Relaxed structures: Cs2CaSnO4

The Ca and Sn atoms of Cs2CaSnO4 were arranged in different patterns on the sites that they share. All patterns used one cell of 24 atoms with 6 of these sites, and the atoms and the lattice relaxed.

Cs2CaSnO4 (P-1), P2/m order, relaxed in HSE06 (VASP):
{"group": "P-1", "cell": {"a": 3.445, "b": 6.038, "c": 7.048, "alpha": 72.66, "beta": 90.0, "gamma": 89.99}, "sites": [["Ca", "1f", 0.5, 0, 0.5], ["Cs", "1a", 0, 0, 0], ["Cs", "1e", 0.5, 0.5, 0], ["O", "2i", 0.0001, 0.7378, 0.6566], ["O", "2i", 0.4999, 0.6981, 0.333], ["Sn", "1g", 0, 0.5, 0.5]]}

Cs2CaSnO4 (started in P-1), P2/m order, relaxed in PBEsol (VASP):
{"group": "P2/m", "cell": {"a": 6.005, "b": 3.439, "c": 6.991, "beta": 107.31}, "sites": [["Ca", "1f", 0, 0.5, 0.5], ["Cs", "1a", 0, 0, 0], ["Cs", "1e", 0.5, 0.5, 0], ["O", "2m", 0.259, 0, 0.6595], ["O", "2n", 0.2985, 0.5, 0.3308], ["Sn", "1g", 0.5, 0, 0.5]]}

Cs2CaSnO4 (started in P-1), P2/m order, relaxed in r2SCAN (VASP):
{"group": "P2/m", "cell": {"a": 6.049, "b": 3.455, "c": 7.062, "beta": 107.23}, "sites": [["Ca", "1f", 0, 0.5, 0.5], ["Cs", "1a", 0, 0, 0], ["Cs", "1e", 0.5, 0.5, 0], ["O", "2m", 0.2607, 0, 0.6571], ["O", "2n", 0.3014, 0.5, 0.3332], ["Sn", "1g", 0.5, 0, 0.5]]}

Cs2CaSnO4 (P-1), P-1 order, relaxed in PBEsol (VASP):
{"group": "P-1", "cell": {"a": 6.937, "b": 7.805, "c": 9.057, "alpha": 69.95, "beta": 79.11, "gamma": 63.64}, "sites": [["Ca", "1e", 0.5, 0.5, 0], ["Ca", "2i", 0.3349, 0.5006, 0.6647], ["Cs", "1a", 0, 0, 0], ["Cs", "1d", 0.5, 0, 0], ["Cs", "2i", 0.1704, 0.9924, 0.339], ["Cs", "2i", 0.3335, 0.9933, 0.6723], ["O", "2i", 0.0193, 0.6628, 0.5082], ["O", "2i", 0.1079, 0.3393, 0.8218], ["O", "2i", 0.1745, 0.6615, 0.8625], ["O", "2i", 0.2717, 0.3311, 0.1575], ["O", "2i", 0.3386, 0.6682, 0.199], ["O", "2i", 0.437, 0.3263, 0.4702], ["Sn", "1c", 0, 0.5, 0], ["Sn", "2i", 0.1646, 0.4985, 0.3332]]}

Cs2CaSnO4 (P-1), P-1 order, relaxed in r2SCAN (VASP):
{"group": "P-1", "cell": {"a": 6.984, "b": 7.881, "c": 9.102, "alpha": 70.0, "beta": 79.13, "gamma": 63.74}, "sites": [["Ca", "1e", 0.5, 0.5, 0], ["Ca", "2i", 0.3348, 0.5005, 0.6645], ["Cs", "1a", 0, 0, 0], ["Cs", "1d", 0.5, 0, 0], ["Cs", "2i", 0.1705, 0.9921, 0.3388], ["Cs", "2i", 0.3339, 0.9931, 0.672], ["O", "2i", 0.0193, 0.6602, 0.5084], ["O", "2i", 0.1056, 0.3417, 0.8217], ["O", "2i", 0.1736, 0.6591, 0.8639], ["O", "2i", 0.2686, 0.3335, 0.1576], ["O", "2i", 0.3365, 0.666, 0.2004], ["O", "2i", 0.4338, 0.3284, 0.469], ["Sn", "1c", 0, 0.5, 0], ["Sn", "2i", 0.1635, 0.4984, 0.3332]]}

Cs2CaSnO4 (P1), relaxed in PBEsol (VASP):
24
Lattice="5.9515 -3.436 0.0026 -3.971 -0.0257 -6.7242 5.9805 6.9225 0.0252" pbc="T T T"
Cs -0.986 1.712 -6.676
Cs 1.993 0.015 -6.638
Cs 7.948 3.451 -6.484
O 5.768 3.425 -4.557
O 3.071 4.986 -4.557
O 3.095 -1.498 -4.435
O 5.881 -0.114 -4.395
O 0.152 0.226 -4.411
O 2.994 1.718 -4.445
Sn 3.985 3.452 -3.436
Sn 3.988 0.018 -3.35
Sn 1.002 1.745 -3.334
Ca 6.975 1.763 -3.347
Ca 9.95 3.456 -3.288
Ca 6.955 5.18 -3.288
O 2.07 3.274 -2.354
O 4.782 1.698 -2.344
O 5.1 -1.526 -2.177
O 2.081 0.182 -2.248
O 4.834 4.927 -2.213
O 7.968 3.474 -2.13
Cs 2.978 -1.704 -0.086
Cs 8.924 1.721 -0.071
Cs 5.955 3.438 -0.066

Cs2CaSnO4 (P1), relaxed in r2SCAN (VASP):
24
Lattice="5.9837 -3.4549 0.003 -3.9959 -0.0309 -6.7981 6.0174 6.9684 0.0309" pbc="T T T"
Cs -0.992 1.721 -6.751
Cs 2.004 0.014 -6.715
Cs 7.994 3.475 -6.532
O 5.782 3.441 -4.589
O 3.093 4.998 -4.59
O 3.122 -1.489 -4.466
O 3.009 1.729 -4.477
O 5.91 -0.122 -4.425
O 0.16 0.241 -4.441
Sn 4.002 3.465 -3.472
Sn 4.012 0.022 -3.385
Sn 1.011 1.757 -3.369
Ca 7.011 1.77 -3.379
Ca 10.011 3.48 -3.317
Ca 6.993 5.218 -3.318
O 4.795 1.703 -2.387
O 2.085 3.281 -2.396
O 2.099 0.196 -2.29
O 5.136 -1.521 -2.215
O 8.014 3.498 -2.159
O 4.849 4.936 -2.249
Cs 2.994 -1.715 -0.091
Cs 8.978 1.739 -0.065
Cs 5.991 3.466 -0.06
